Relaxed structures: Ba3N

A uniaxial stress strained Ba3N along [0001]. Positive strain is tensile. The atoms and the rest of the lattice relaxed, so that the only stress is the imposed one.

Ba3N (P63/mcm), relaxed in PBE+D3 (CP2K):
{"group": "P6_3/mcm", "cell": {"a": 7.637, "c": 7.089}, "sites": [["Ba", "6g", 0, 0.2765, 0.25], ["N", "2b", 0, 0, 0]]}

Ba3N (P63/mcm), -1% uniaxial strain along [0001], relaxed in PBE (Quantum ESPRESSO):
{"group": "P6_3/mcm", "cell": {"a": 7.713, "c": 6.986}, "sites": [["Ba", "6g", 0, 0.2719, 0.25], ["N", "2b", 0, 0, 0]]}

Ba3N (P63/mcm), -1% uniaxial strain along [0001], relaxed in PBE+D3 (CP2K):
{"group": "P6_3/mcm", "cell": {"a": 7.644, "c": 7.019}, "sites": [["Ba", "6g", 0, 0.2767, 0.25], ["N", "2b", 0, 0, 0]]}

Ba3N (P63/mcm), -0.5% uniaxial strain along [0001], relaxed in PBE (Quantum ESPRESSO):
{"group": "P6_3/mcm", "cell": {"a": 7.714, "c": 7.021}, "sites": [["Ba", "6g", 0, 0.2715, 0.25], ["N", "2b", 0, 0, 0]]}

Ba3N (P63/mcm), -0.5% uniaxial strain along [0001], relaxed in PBE+D3 (CP2K):
{"group": "P6_3/mcm", "cell": {"a": 7.641, "c": 7.054}, "sites": [["Ba", "6g", 0, 0.2766, 0.25], ["N", "2b", 0, 0, 0]]}

Ba3N (P63/mcm), +0.5% uniaxial strain along [0001], relaxed in PBE (Quantum ESPRESSO):
{"group": "P6_3/mcm", "cell": {"a": 7.708, "c": 7.092}, "sites": [["Ba", "6g", 0, 0.271, 0.25], ["N", "2b", 0, 0, 0]]}

Ba3N (P63/mcm), +0.5% uniaxial strain along [0001], relaxed in PBE+D3 (CP2K):
{"group": "P6_3/mcm", "cell": {"a": 7.634, "c": 7.125}, "sites": [["Ba", "6g", 0, 0.2763, 0.25], ["N", "2b", 0, 0, 0]]}

Ba3N (P63/mcm), +1% uniaxial strain along [0001], relaxed in PBE (Quantum ESPRESSO):
{"group": "P6_3/mcm", "cell": {"a": 7.703, "c": 7.127}, "sites": [["Ba", "6g", 0, 0.2709, 0.25], ["N", "2b", 0, 0, 0]]}

Ba3N (P63/mcm), +1% uniaxial strain along [0001], relaxed in PBE+D3 (CP2K):
{"group": "P6_3/mcm", "cell": {"a": 7.63, "c": 7.16}, "sites": [["Ba", "6g", 0, 0.2762, 0.25], ["N", "2b", 0, 0, 0]]}

Ba3N (P63/mcm), +1% uniaxial strain along [0001], other dimensions held, relaxed in PBE (Quantum ESPRESSO):
{"group": "P6_3/mcm", "cell": {"a": 7.711, "c": 7.127}, "sites": [["Ba", "6g", 0, 0.2707, 0.25], ["N", "2b", 0, 0, 0]]}

Ba3N (P63/mcm), +1% uniaxial strain along [0001], other dimensions held, relaxed in PBE+D3 (CP2K):
{"group": "P6_3/mcm", "cell": {"a": 7.637, "c": 7.16}, "sites": [["Ba", "6g", 0, 0.276, 0.25], ["N", "2b", 0, 0, 0]]}
